Trigonal Al5GaN4As2 from first principles

Al5GaN4As2 was derived from In5GaN4As2 (P31m; itself made from InN by substitution) by replacing In by Al.

PBEsol: plane-wave DFT (VASP), gave the structure
SevenNet-0: machine-learned potential, relaxed for itself

Computing times, on virtual CPUs of a shared server
Method | k-points | One run
PBEsol (VASP) | 5×5×5 | 91 s on 1 CPU
SevenNet-0 | n/a | under 1 s on 1 CPU
One run is the wall time to compute the 12-atom cell from scratch, at fixed geometry with those k-points, plus any analysis of its bands, orbitals and charges, which differs between methods.

data_Al5GaN4As2
_symmetry_space_group_name_H-M 'P31m'
_symmetry_Int_Tables_number 157
_cell_length_a 5.926
_cell_length_b 5.926
_cell_length_c 5.525
_cell_angle_alpha 90
_cell_angle_beta 90
_cell_angle_gamma 120
loop_
_atom_site_label
_atom_site_fract_x
_atom_site_fract_y
_atom_site_fract_z
N1 0 0.678 0.1211
N2 0 0 0.6035
Ga1 0 0 0.9699
As1 0.3333 0.6667 0.6302
Al1 0 0.7156 0.4625
Al2 0.3333 0.6667 0.0678

Ga has 4 N at 2.02 to 2.08 Å.

Property | PBEsol | SevenNet-0
Band gap (eV) | 0.18 | n/a
Formation energy (eV/atom) | −0.715 | −0.618
Volume per atom (Å³) | 14.00 | 14.50
Bulk modulus (GPa) | n/a | 96
Highest TO phonon at Γ (cm⁻¹) | 719 | 606

Local-orbital BLYP in the program SIESTA disagrees on the formation energy, giving −0.913 eV/atom.

At 0 K, PBEsol finds no imaginary vibration at the zone centre.